Relaxed structures: BaNiZnF6

In BaNiZnF6, every F atom was replaced by H, Cl or Br. Each began in the structure of BaNiZnF6, and the atoms and the lattice relaxed within its symmetry.

BaNiZnF6 (P312), spin-polarized, relaxed in r2SCAN (our DFT code):
{"group": "P312", "cell": {"a": 5.335, "c": 5.582}, "sites": [["Ba", "1c", "1/3", "2/3", 0], ["F", "6l", 0.3297, 0.0421, 0.2977], ["Ni", "1b", 0, 0, 0.5], ["Zn", "1f", "2/3", "1/3", 0.5]]}

BaNiZnF6 (P312), spin-polarized, relaxed in LDA (GPAW):
{"group": "P312", "cell": {"a": 5.237, "c": 5.463}, "sites": [["Ba", "1c", "1/3", "2/3", 0], ["F", "6l", 0.3292, 0.0432, 0.2956], ["Ni", "1b", 0, 0, 0.5], ["Zn", "1f", "2/3", "1/3", 0.5]]}

BaNiZnF6 (P312), spin-polarized, relaxed in WC (SIESTA):
{"group": "P312", "cell": {"a": 5.346, "c": 5.538}, "sites": [["Ba", "1c", "1/3", "2/3", 0], ["F", "6l", 0.3283, 0.042, 0.2951], ["Ni", "1b", 0, 0, 0.5], ["Zn", "1f", "2/3", "1/3", 0.5]]}

BaNiZnH6 (P-6m2), relaxed in PBEsol (our DFT code):
{"group": "P-6m2", "cell": {"a": 4.521, "c": 5.015}, "sites": [["Ba", "1a", 0, 0, 0], ["H", "6n", 0.5136, 0.0273, 0.283], ["Ni", "1f", "2/3", "1/3", 0.5], ["Zn", "1d", "1/3", "2/3", 0.5]]}

BaNiZnH6 (P-6m2), relaxed in LDA (GPAW):
{"group": "P-6m2", "cell": {"a": 4.475, "c": 4.984}, "sites": [["Ba", "1a", 0, 0, 0], ["H", "6n", 0.5134, 0.0269, 0.2839], ["Ni", "1f", "2/3", "1/3", 0.5], ["Zn", "1d", "1/3", "2/3", 0.5]]}

BaNiZnH6 (P-6m2), relaxed in HSE06 (our DFT code):
{"group": "P-6m2", "cell": {"a": 4.578, "c": 5.112}, "sites": [["Ba", "1a", 0, 0, 0], ["H", "6n", 0.5148, 0.0296, 0.2882], ["Ni", "1f", "2/3", "1/3", 0.5], ["Zn", "1d", "1/3", "2/3", 0.5]]}

BaNiZnCl6 (P312), spin-polarized, relaxed in PBEsol (our DFT code):
{"group": "P312", "cell": {"a": 6.288, "c": 6.578}, "sites": [["Ba", "1c", "1/3", "2/3", 0], ["Cl", "6l", 0.3245, 0.0366, 0.2928], ["Ni", "1b", 0, 0, 0.5], ["Zn", "1f", "2/3", "1/3", 0.5]]}

BaNiZnCl6 (P312), spin-polarized, relaxed in LDA (GPAW):
{"group": "P312", "cell": {"a": 6.19, "c": 6.5}, "sites": [["Ba", "1c", "1/3", "2/3", 0], ["Cl", "6l", 0.3242, 0.0382, 0.2924], ["Ni", "1b", 0, 0, 0.5], ["Zn", "1f", "2/3", "1/3", 0.5]]}

BaNiZnCl6 (P312), spin-polarized, relaxed in HSE06 (our DFT code):
{"group": "P312", "cell": {"a": 6.408, "c": 6.664}, "sites": [["Ba", "1c", "1/3", "2/3", 0], ["Cl", "6l", 0.3276, 0.0374, 0.2923], ["Ni", "1b", 0, 0, 0.5], ["Zn", "1f", "2/3", "1/3", 0.5]]}

BaNiZnBr6 (P312), spin-polarized, relaxed in PBEsol (our DFT code):
{"group": "P312", "cell": {"a": 6.659, "c": 6.89}, "sites": [["Ba", "1c", "1/3", "2/3", 0], ["Br", "6l", 0.3243, 0.036, 0.2892], ["Ni", "1b", 0, 0, 0.5], ["Zn", "1f", "2/3", "1/3", 0.5]]}

BaNiZnBr6 (P312), spin-polarized, relaxed in LDA (GPAW):
{"group": "P312", "cell": {"a": 6.568, "c": 6.802}, "sites": [["Ba", "1c", "1/3", "2/3", 0], ["Br", "6l", 0.3241, 0.0378, 0.2884], ["Ni", "1b", 0, 0, 0.5], ["Zn", "1f", "2/3", "1/3", 0.5]]}

BaNiZnBr6 (P312), spin-polarized, relaxed in HSE06 (our DFT code):
{"group": "P312", "cell": {"a": 6.792, "c": 6.991}, "sites": [["Ba", "1c", "1/3", "2/3", 0], ["Br", "6l", 0.3274, 0.0364, 0.2892], ["Ni", "1b", 0, 0, 0.5], ["Zn", "1f", "2/3", "1/3", 0.5]]}

BaNiZnBr6 (P312), spin-polarized, relaxed in WC (SIESTA):
{"group": "P312", "cell": {"a": 6.726, "c": 6.867}, "sites": [["Ba", "1c", "1/3", "2/3", 0], ["Br", "6l", 0.3236, 0.0382, 0.2852], ["Ni", "1b", 0, 0, 0.5], ["Zn", "1f", "2/3", "1/3", 0.5]]}
